PbSnMgTe3 (C2/c)

PbSnMgTe3 was built from PbSnHgTe3 (Imm2; itself made from PbTe by substitution) by replacing Hg by Mg, then rearranging the Mg and Pb atoms into a pattern of space group C2.

Structure relaxed by HSE06 in the program VASP. Also run on that structure: the hybrid M11 (VASP). Relaxed separately: r2SCAN (VASP).

Computing times, on virtual CPUs of a shared Intel Xeon server
Method | k-points | One run
HSE06 (VASP) | 2×2×2 | 4 min on 6 CPUs
r2SCAN (VASP) | 4×4×3 | 4.2 min on 2 CPUs
M11 (VASP) | 2×2×2 | 5.6 min on 8 CPUs
One run is the wall time to compute the 12-atom cell from scratch, at fixed geometry with those k-points, plus any analysis of its bands, orbitals and charges, which differs between methods. Semilocal runs correct the energies, forces and stresses of HSE06 (VASP) for a coarse k-mesh, and a single run's time leaves them out.

Spin-orbit coupling is left out of the properties listed below, though the crystal holds Pb and Te. Optical values are for the mean permittivity over polarisations, from direct transitions, broadened by 0.1 eV or more, and lack excitons, local fields and phonons. They have a k-mesh of their own (6×6×4), which can leave them a few per cent off. For M11 they come from the transitions of r2SCAN, all moved by the difference between the direct gaps, which can jump by a few tenths of an eV where that gap changes its k-point or its bands. For HSE06 they come from its own bands, often on a coarser mesh. The onset of absorption is not the band gap. In tests on known crystals, it was typically 23% too low in PBEsol and 8% too low in r2SCAN, but 9% too high with the hybrid HSE06. In tests on transparent crystals, the index at 589 nm was typically 11% too high in PBEsol and 6% too high in r2SCAN, and 3 or 4% off with the hybrid HSE06. M11 is a long-range-corrected hybrid meta-GGA of the Minnesota family, which was fitted to molecules and leaves out a solid's screening. M11 typically makes a semiconductor's gap 4.2 eV too wide. The HSE06 k-mesh is coarse, which can put its gap about 0.1 eV off. In HSE06 another ordering, of space group C2/m, lies 4 meV/atom lower.

data_PbSnMgTe3
_symmetry_space_group_name_H-M 'C2/c'
_symmetry_Int_Tables_number 15
_cell_length_a 7.708
_cell_length_b 13.344
_cell_length_c 7.647
_cell_angle_alpha 90
_cell_angle_beta 108.85
_cell_angle_gamma 90
loop_
_atom_site_label
_atom_site_fract_x
_atom_site_fract_y
_atom_site_fract_z
Sn1 0 0.7488 0.25
Te1 0.2773 0.4198 0.0012
Te2 0.25 0.75 0
Mg1 0 0.085 0.25
Pb1 0 0.4182 0.25

Mg has 6 Te at 2.96 to 3.14 Å; Sn has 6 Te at 3.11 to 3.27 Å.

Property | Method and value
Band gap (eV) | HSE06 gives 0.74, r2SCAN gives 0.63, M11 gives 4.74
Formation energy (eV/atom) | HSE06 gives −0.546, r2SCAN gives −0.559
Volume per atom (Å³) | HSE06 gives 31.02, r2SCAN gives 31.35
Onset of strong absorption (10 per μm), in eV | HSE06 gives 1.49, r2SCAN gives 1.22, M11 gives 5.27
Reflectance at 589 nm (%) | HSE06 gives 54.2, r2SCAN gives 56.0, M11 gives 25.7
Refractive index at 589 nm | HSE06 gives 5.28, r2SCAN gives 4.64, M11 gives 3.06

In HSE06 the gap is indirect; the valence edge is mainly Te p and Sn s.